Relaxed structures: ZrTaSi

In ZrTaSi, a fraction x of the Zr atoms was replaced by Ti. Every composition used one cell of 12 atoms with 4 of these sites, and the atoms and the lattice relaxed.

ZrTaSi (P4/nmm), relaxed in r2SCAN-L (VASP):
{"group": "P4/nmm", "origin": 2, "cell": {"a": 3.834, "c": 7.417}, "sites": [["Si", "2c", 0.25, 0.25, 0.26], ["Ta", "2a", 0.25, 0.75, 0], ["Zr", "2c", 0.25, 0.25, 0.6386]]}

ZrTaSi (P4/nmm), relaxed in r2SCAN+SOC (our DFT code):
{"group": "P4/nmm", "origin": 2, "cell": {"a": 3.828, "c": 7.424}, "sites": [["Si", "2c", 0.25, 0.25, 0.7411], ["Ta", "2a", 0.25, 0.75, 0], ["Zr", "2c", 0.25, 0.25, 0.3613]]}

Zr3TiTa4Si4 (I4mm), relaxed in PBEsol (our DFT code):
{"group": "I4mm", "cell": {"a": 5.343, "c": 14.626}, "sites": [["Si", "2a", 0, 0, 0.1162], ["Si", "2a", 0, 0, 0.6194], ["Si", "4b", 0, 0.5, 0.3821], ["Ta", "8c", 0.2499, 0.2499, 0.2506], ["Ti", "2a", 0, 0, 0.9292], ["Zr", "2a", 0, 0, 0.4312], ["Zr", "4b", 0, 0.5, 0.0687]]}

Zr3TiTa4Si4 (I4mm), relaxed in r2SCAN-L (VASP):
{"group": "I4mm", "cell": {"a": 5.395, "c": 14.687}, "sites": [["Si", "2a", 0, 0, 0.1168], ["Si", "2a", 0, 0, 0.6199], ["Si", "4b", 0, 0.5, 0.3817], ["Ta", "8c", 0.25, 0.25, 0.2506], ["Ti", "2a", 0, 0, 0.9289], ["Zr", "2a", 0, 0, 0.431], ["Zr", "4b", 0, 0.5, 0.0688]]}

Zr3TiTa4Si4 (I4mm), relaxed in r2SCAN+SOC (our DFT code):
{"group": "I4mm", "cell": {"a": 5.384, "c": 14.702}, "sites": [["Si", "2a", 0, 0, 0.1174], ["Si", "2a", 0, 0, 0.6204], ["Si", "4b", 0, 0.5, 0.3812], ["Ta", "8c", 0.25, 0.25, 0.2506], ["Ti", "2a", 0, 0, 0.9288], ["Zr", "2a", 0, 0, 0.431], ["Zr", "4b", 0, 0.5, 0.0688]]}

Zr3TiTa4Si4 (I4mm), relaxed in HSE06 (our DFT code):
{"group": "I4mm", "cell": {"a": 5.374, "c": 14.678}, "sites": [["Si", "2a", 0, 0, 0.1174], ["Si", "2a", 0, 0, 0.6204], ["Si", "4b", 0, 0.5, 0.3812], ["Ta", "8c", 0.25, 0.25, 0.2506], ["Ti", "2a", 0, 0, 0.9293], ["Zr", "2a", 0, 0, 0.4313], ["Zr", "4b", 0, 0.5, 0.0683]]}

ZrTiTa2Si2 (P4mm), relaxed in PBEsol (our DFT code):
{"group": "P4mm", "cell": {"a": 3.757, "c": 7.236}, "sites": [["Si", "1a", 0, 0, 0.2674], ["Si", "1b", 0.5, 0.5, 0.7319], ["Ta", "2c", 0, 0.5, 0.0024], ["Ti", "1b", 0.5, 0.5, 0.3593], ["Zr", "1a", 0, 0, 0.6366]]}

ZrTiTa2Si2 (P4mm), relaxed in r2SCAN-L (VASP):
{"group": "P4mm", "cell": {"a": 3.795, "c": 7.261}, "sites": [["Si", "1a", 0, 0, 0.2667], ["Si", "1b", 0.5, 0.5, 0.7327], ["Ta", "2c", 0, 0.5, 0.0027], ["Ti", "1b", 0.5, 0.5, 0.3586], ["Zr", "1a", 0, 0, 0.6366]]}

ZrTiTa2Si2 (P4mm), relaxed in r2SCAN+SOC (our DFT code):
{"group": "P4mm", "cell": {"a": 3.786, "c": 7.269}, "sites": [["Si", "1a", 0, 0, 0.2658], ["Si", "1b", 0.5, 0.5, 0.734], ["Ta", "2c", 0, 0.5, 0.0026], ["Ti", "1b", 0.5, 0.5, 0.3585], ["Zr", "1a", 0, 0, 0.6364]]}

ZrTiTa2Si2 (P4mm), relaxed in HSE06 (our DFT code):
{"group": "P4mm", "cell": {"a": 3.779, "c": 7.256}, "sites": [["Si", "1a", 0, 0, 0.266], ["Si", "1b", 0.5, 0.5, 0.734], ["Ta", "2c", 0, 0.5, 0.0027], ["Ti", "1b", 0.5, 0.5, 0.3593], ["Zr", "1a", 0, 0, 0.6353]]}

ZrTi3Ta4Si4 (I4mm), relaxed in PBEsol (our DFT code):
{"group": "I4mm", "cell": {"a": 5.281, "c": 14.305}, "sites": [["Si", "2a", 0, 0, 0.3884], ["Si", "2a", 0, 0, 0.8836], ["Si", "4b", 0, 0.5, 0.1137], ["Ta", "8c", 0.2498, 0.2498, 0.2506], ["Ti", "2a", 0, 0, 0.5705], ["Ti", "4b", 0, 0.5, 0.4298], ["Zr", "2a", 0, 0, 0.0679]]}

ZrTi3Ta4Si4 (I4mm), relaxed in r2SCAN-L (VASP):
{"group": "I4mm", "cell": {"a": 5.336, "c": 14.346}, "sites": [["Si", "2a", 0, 0, 0.3881], ["Si", "2a", 0, 0, 0.8833], ["Si", "4b", 0, 0.5, 0.114], ["Ta", "8c", 0.2498, 0.2498, 0.2507], ["Ti", "2a", 0, 0, 0.5705], ["Ti", "4b", 0, 0.5, 0.4296], ["Zr", "2a", 0, 0, 0.068]]}

ZrTi3Ta4Si4 (I4mm), relaxed in r2SCAN+SOC (our DFT code):
{"group": "I4mm", "cell": {"a": 5.321, "c": 14.365}, "sites": [["Si", "2a", 0, 0, 0.3875], ["Si", "2a", 0, 0, 0.8829], ["Si", "4b", 0, 0.5, 0.1147], ["Ta", "8c", 0.2498, 0.2498, 0.2507], ["Ti", "2a", 0, 0, 0.5703], ["Ti", "4b", 0, 0.5, 0.4297], ["Zr", "2a", 0, 0, 0.0678]]}

ZrTi3Ta4Si4 (I4mm), relaxed in HSE06 (our DFT code):
{"group": "I4mm", "cell": {"a": 5.312, "c": 14.332}, "sites": [["Si", "2a", 0, 0, 0.3875], ["Si", "2a", 0, 0, 0.883], ["Si", "4b", 0, 0.5, 0.1146], ["Ta", "8c", 0.2498, 0.2498, 0.2507], ["Ti", "2a", 0, 0, 0.5696], ["Ti", "4b", 0, 0.5, 0.4302], ["Zr", "2a", 0, 0, 0.0673]]}

TiTaSi (P4/nmm), relaxed in r2SCAN-L (VASP):
{"group": "P4/nmm", "origin": 2, "cell": {"a": 3.75, "c": 7.077}, "sites": [["Si", "2c", 0.25, 0.25, 0.2765], ["Ta", "2a", 0.25, 0.75, 0], ["Ti", "2c", 0.25, 0.25, 0.6404]]}

TiTaSi (P4/nmm), relaxed in r2SCAN+SOC (our DFT code):
{"group": "P4/nmm", "origin": 2, "cell": {"a": 3.738, "c": 7.088}, "sites": [["Si", "2c", 0.25, 0.25, 0.2753], ["Ta", "2a", 0.25, 0.75, 0], ["Ti", "2c", 0.25, 0.25, 0.6399]]}
